Computed properties of In3GaS4Te2 (P1)

In3GaS4Te2 was derived from Ga2S2Te (Cc) by replacing 75% of the Ga by In in an ordered pattern.

Method
Our DFT code relaxed the cell in r2SCAN, with our DFT code's soft PAW datasets, plane waves to 500 eV, Gaussian smearing of 0.02 eV. A copy was also relaxed with the hybrid HSE06 (our DFT code).

Computing times, on virtual CPUs of a shared AMD EPYC server
Method | k-points | One run
r2SCAN (our DFT code) | 4×4×4 | 2.1 min on 1 CPU
SCAN+rVV10 (VASP) | 4×4×4 | not given
DD-RSH-CAM (our DFT code) | 2×2×2 | 64 s on 1 CPU
HSE06 (our DFT code) | 3×3×3 | 88 s on 2 CPUs
One run is the wall time to compute the 10-atom cell from scratch, at fixed geometry with those k-points, plus any analysis of its bands, orbitals and charges, which differs between methods. One run of DD-RSH-CAM (our DFT code) leaves out the run for its permittivity. Semilocal runs correct the energies, forces and stresses of HSE06 (our DFT code) for a coarse k-mesh, and a single run's time leaves them out.

Spin-orbit coupling is left out of the properties listed below, though the crystal holds Te. The formation energy's elemental references include the S8 molecule. The HSE06 k-mesh is coarse, which can put its gap about 0.05 eV off.

Structure
{"space_group": "P1 (No. 1)", "abc_angstrom": [7.037, 7.175, 7.785], "angles": [63.42, 64.16, 63.34], "sites": [["S", "1a", 0.278, 0.0962, 0.3498], ["S", "1a", 0.1147, 0.3098, 0.8195], ["S", "1a", 0.8026, 0.942, 0.8561], ["S", "1a", 0.9237, 0.8186, 0.3821], ["In", "1a", 0.0631, 0.9559, 0.0005], ["Ga", "1a", 0.9456, 0.0513, 0.5064], ["In", "1a", 0.5459, 0.7737, 0.5007], ["In", "1a", 0.7926, 0.5556, 0.9849], ["Te", "1a", 0.4142, 0.5857, 0.9162], ["Te", "1a", 0.6174, 0.4089, 0.4013]]}

Properties
Band gap (eV): r2SCAN gives 1.74, HSE06 gives 2.25
Formation energy (eV/atom): r2SCAN gives −0.630, HSE06 gives −0.583
Volume per atom (Å³): r2SCAN gives 30.03, HSE06 gives 30.38
Mean static permittivity: r2SCAN gives 11.3

In r2SCAN the gap is direct; the valence edge is mainly S p and Te p. Local-orbital PBEsol in the program SIESTA disagrees on the band gap, giving 1.07 eV.

Stability
At 0 K, r2SCAN finds no imaginary vibration at the zone centre. Its r2SCAN energy of mixing from Ga2S2Te and In2S2Te in the Cc structure is +4 meV/atom.